Trigonal V3CN2 from first principles

This crystal was modelled from Nb3CN2 (R32; itself made from NbN by substitution) by replacing Nb by V.

Method
The geometry is from LDA (VASP, 520 eV cutoff) under symmetry constraints. Values from the machine-learned potential MACE-MPA-0 follow a separate relaxation.

Computing times, on virtual CPUs of a shared server
Method | k-points | One run
LDA (VASP) | 10×10×10 | 90 s on 1 CPU
r2SCAN (VASP) | 10×10×10 | 4.2 min on 1 CPU
MACE-MPA-0 | n/a | under 1 s on 1 CPU
One run is the wall time to compute the 6-atom cell from scratch, at fixed geometry with those k-points, plus any analysis of its bands, orbitals and charges, which differs between methods.

The density of states is a broadened average over interpolated bands, and can be 20% or more from the value at the Fermi level itself. The formation energy's elemental references include diamond-cubic C.

Structure
The crystal is trigonal (R32). Its primitive cell in JSON:
{"lattice_angstrom": [[2.3601, 1.3626, 2.6082], [-2.3601, 1.3626, 2.6082], [0.0, -2.7252, 2.6082]], "species": ["C", "N", "N", "V", "V", "V"], "fractional": [[0.0, 0.0, 0.0], [0.3324, 0.3324, 0.3324], [0.6676, 0.6676, 0.6676], [0.1684, 0.8316, 0.5], [0.5, 0.1684, 0.8316], [0.8316, 0.5, 0.1684]]}

Properties
Method | Formation energy (eV/atom) | Volume per atom (Å³) | Bulk modulus (GPa) | Density of states at E_F (states/eV per atom)
LDA | −1.138 | 8.39 | n/a | 0.63
MACE-MPA-0 | −0.737 | 9.05 | 329 | n/a

It has no band gap in LDA, and the states at the Fermi level are mainly V d.

Stability
At 0 K, MACE-MPA-0 finds no imaginary vibration in a supercell of 48 atoms.